Relaxed structures: In3PSb2

In In3PSb2, every In atom was replaced by Al or Ga. Each began in the structure of In3PSb2, and the atoms and the lattice relaxed within its symmetry.

Ga3PSb2 (P3m1), held on the lattice of In3PSb2, relaxed in PBEsol (VASP):
{"group": "P3m1", "cell": {"a": 4.459, "c": 10.957}, "sites": [["Ga", "1a", 0, 0, 0.018], ["Ga", "1b", "1/3", "2/3", 0.3147], ["Ga", "1c", "2/3", "1/3", 0.6655], ["P", "1b", "1/3", "2/3", 0.0888], ["Sb", "1a", 0, 0, 0.7563], ["Sb", "1c", "2/3", "1/3", 0.4068]]}
